Relaxed structures: NbWMo

The amount of Ag in NbWMo was varied, by putting it in place of one Mo atom in cells of 27, 18 and 12 atoms. In each cell the atoms and the lattice relaxed.

Ag substituting for Mo in NbWMo (P3m1), 11.1% Ag, relaxed in r2SCAN (VASP):
{"group": "R3m", "cell": {"a": 13.579, "c": 8.364}, "sites": [["Ag", "3a", 0, 0, 0.7712], ["Mo", "3a", 0, 0, 0.1122], ["Mo", "3a", 0, 0, 0.4392], ["Mo", "18c", 0.0005, 0.3336, 0.1104], ["Nb", "9b", 0.1098, 0.5549, 0.5532], ["Nb", "9b", 0.1099, 0.2198, 0.5562], ["Nb", "9b", 0.1101, 0.2201, 0.2195], ["W", "9b", 0.2189, 0.4378, 0.3371], ["W", "9b", 0.2212, 0.1106, 0.3372], ["W", "9b", 0.2217, 0.4435, 0.6685]]}

Ag substituting for Mo in NbWMo (P3m1), 11.1% Ag, relaxed in PBEsol (GPAW):
{"group": "R3m", "cell": {"a": 13.483, "c": 8.288}, "sites": [["Ag", "3a", 0, 0, 0.7717], ["Mo", "3a", 0, 0, 0.113], ["Mo", "3a", 0, 0, 0.4386], ["Mo", "18c", 0.0006, 0.3336, 0.1107], ["Nb", "9b", 0.1094, 0.5547, 0.5537], ["Nb", "9b", 0.11, 0.2199, 0.5564], ["Nb", "9b", 0.1101, 0.2202, 0.2197], ["W", "9b", 0.2191, 0.4381, 0.3363], ["W", "9b", 0.2212, 0.1106, 0.3367], ["W", "9b", 0.2218, 0.4437, 0.668]]}

Ag substituting for Mo in NbWMo (P3m1), 16.7% Ag, relaxed in r2SCAN (VASP):
18
Lattice="4.535 0 5.5622 -2.2675 3.9275 5.5622 -2.2675 -3.9275 5.5622" pbc="T T T"
Nb 0.042 0.037 2.788
Nb 0.009 0.018 5.564
Nb 4.515 -0.002 5.564
Ag 0 -2.618 6.531
Mo -2.268 1.309 6.489
Mo 2.268 1.309 6.497
W -2.336 -1.259 7.399
W 2.345 -1.274 7.399
W -0.009 2.534 7.399
Nb 0.011 -0.055 8.35
Mo -2.268 1.309 9.236
Mo 0 -2.618 9.335
Mo 2.268 1.309 9.281
W -2.283 -1.275 10.176
W 2.305 -1.313 10.176
W -0.022 2.588 10.176
Nb 0.012 -0.017 11.126
Nb -0.053 0.018 13.912

Ag substituting for Mo in NbWMo (P3m1), 16.7% Ag, relaxed in PBEsol (GPAW):
18
Lattice="4.5002 0 5.5191 -2.2501 3.8973 5.5191 -2.2501 -3.8973 5.5191" pbc="T T T"
Nb 0.041 0.036 2.765
Nb 0.009 0.021 5.518
Nb 4.477 -0.003 5.518
Mo -2.25 1.299 6.437
Mo 2.25 1.299 6.447
Ag 0 -2.598 6.477
W -2.315 -1.251 7.346
W 2.324 -1.266 7.346
W -0.009 2.518 7.346
Nb 0.011 -0.053 8.284
Mo -2.25 1.299 9.161
Mo 2.25 1.299 9.206
Mo 0 -2.598 9.262
W -2.265 -1.265 10.101
W 2.287 -1.303 10.101
W -0.022 2.568 10.101
Nb 0.014 -0.018 11.037
Nb -0.052 0.017 13.803

Ag substituting for Mo in NbWMo (P3m1), 25% Ag, relaxed in r2SCAN (VASP):
12
Lattice="-4.509 0.0054 -2.7866 4.509 0.0054 -2.7866 0 -7.9186 2.8018" pbc="T T T"
Mo 0.004 -2.626 -4.636
Nb 2.255 -3.939 -2.75
Nb 0.035 0 -2.804
Nb 4.474 0 -2.804
Mo -2.255 -6.593 -1.825
Ag 2.255 -6.585 -1.8
Mo -0.004 -2.631 -1.849
W -2.255 -1.374 -0.989
W 2.255 -1.311 -0.961
W -4.442 -5.242 -0.906
W -0.067 -5.242 -0.906
Nb 2.255 -3.98 0.013

Ag substituting for Mo in NbWMo (P3m1), 25% Ag, relaxed in PBEsol (GPAW):
12
Lattice="-4.4791 0.0027 -2.7617 4.4791 0.0027 -2.7617 0 -7.8514 2.7694" pbc="T T T"
Nb 0.038 -0.005 -2.784
Nb 2.24 -3.906 -2.73
Mo -2.24 -6.54 -1.815
Ag 2.24 -6.535 -1.792
Mo -4.477 -2.612 -1.838
Mo -0.002 -2.612 -1.838
W -2.24 -1.362 -0.975
W -4.414 -5.2 -0.898
W -0.065 -5.2 -0.898
W 2.24 -1.301 -0.95
Nb 2.24 -3.946 0.008
Nb -0.038 -0.007 -0.022
